CuCdPb2O4 (P4mm)

This crystal was modelled from MgCdSn2O4 (P4mm; itself made from SnO by substitution) by replacing Sn by Cu, then replacing Cu by Pb, then replacing Mg by Cu.

Method
The geometry is from r2SCAN+rVV10 (VASP, 520 eV cutoff) under symmetry constraints. Values from rev-vdW-DF2 (VASP) follow a separate relaxation.

Computing times, on virtual CPUs of a shared AMD EPYC server
Method | k-points | One run
r2SCAN+rVV10 (VASP) | 9×9×5 | 4.2 min on 8 CPUs
rev-vdW-DF2 (VASP) | 9×9×5 | 2.3 min on 2 CPUs
TPSS (VASP) | 9×9×5 | 6.1 min on 2 CPUs
One run is the wall time to compute the 8-atom cell from scratch, at fixed geometry with those k-points, plus any analysis of its bands, orbitals and charges, which differs between methods.

A machine-learned potential finds that this structure, once disturbed, distorts and gains at least 30 meV per atom. The density of states is a broadened average over interpolated bands, and can be 20% or more from the value at the Fermi level itself.

Structure
The crystal is tetragonal (P4mm). Its primitive cell in extended XYZ format, in Å:
8
Lattice="3.9353 0 0 0 3.9353 0 0 0 8.1052" pbc="T T T"
O 1.968 0 0.599
O 0 1.968 0.599
O 1.968 0 3.705
O 0 1.968 3.705
Cu 0 0 0.843
Cd 1.968 1.968 2.673
Pb 0 0 4.831
Pb 1.968 1.968 7.362

Properties
Property | r2SCAN+rVV10 | rev-vdW-DF2
Formation energy (eV/atom) | −1.039 | −0.972
Volume per atom (Å³) | 15.69 | 16.22
Density of states at E_F (states/eV per atom) | 0.23 | 0.25

It has no band gap in r2SCAN+rVV10, and the states at the Fermi level are mainly O p and Cu d.